Crystal record: Y2InAlN4 (Cmmm)

Y2InAlN4 was built from Sc2InGaN4 (Cmmm; itself made from ScN by substitution) by replacing Ga by Al, then replacing Sc by Y.

VASP relaxed the cell in PBE, with PBE PAW potentials (N, Al, Y_sv, In_d), a 520 eV cutoff, Gaussian smearing of 0.02 eV. That geometry also served for G0W0@PBE (VASP). A copy was also relaxed with the machine-learned potential PET-OMat-S.

Computing times, on virtual CPUs of a shared server
Method | k-points | One run
PBE (VASP) | 5×5×8 | not given
rSCAN (GPAW) | 5×5×8 | 4.1 min on 8 CPUs
HSE06 (VASP) | 3×3×5 | not given
G0W0@PBE (VASP) | 2×2×4 | not given
PET-OMat-S | n/a | under 1 s on 1 CPU
One run is the wall time to compute the 8-atom cell from scratch, at fixed geometry with those k-points, plus any analysis of its bands, orbitals and charges, which differs between methods.

A machine-learned potential finds that this structure, once disturbed, distorts and gains at least 95 meV per atom. The G0W0@PBE gap is rough, as its k-mesh is coarse.

Property | Method and value
Band gap (eV) | PBE gives 0.26, G0W0@PBE gives 0.53
Formation energy (eV/atom) | PBE gives −0.885, PET-OMat-S gives −0.940
Volume per atom (Å³) | PBE gives 13.19, PET-OMat-S gives 13.17
Bulk modulus (GPa) | PBE gives 150, PET-OMat-S gives 145

The hybrid HSE06 in the program VASP disagrees on the band gap, giving 1.05 eV.

At 0 K, PBE finds it unstable, with imaginary vibration at the zone centre (down to 105i cm⁻¹).

The crystal is orthorhombic (Cmmm). Its primitive cell in POSCAR format:
Y2InAlN4
1.0
3.4041 -4.7213 0
3.4041 4.7213 0
0 0 3.2837
N Y Al In
4 2 1 1
Direct
0.3017 0.3017 0
0.6983 0.6983 0
0.2362 0.7638 0.5
0.7638 0.2362 0.5
0 0.5 0
0.5 0 0
0.5 0.5 0.5
0 0 0.5

Y has 6 N at 2.37 to 2.39 Å; Al has 6 N at 2.13 to 2.49 Å; In has 6 N at 2.23 to 2.63 Å.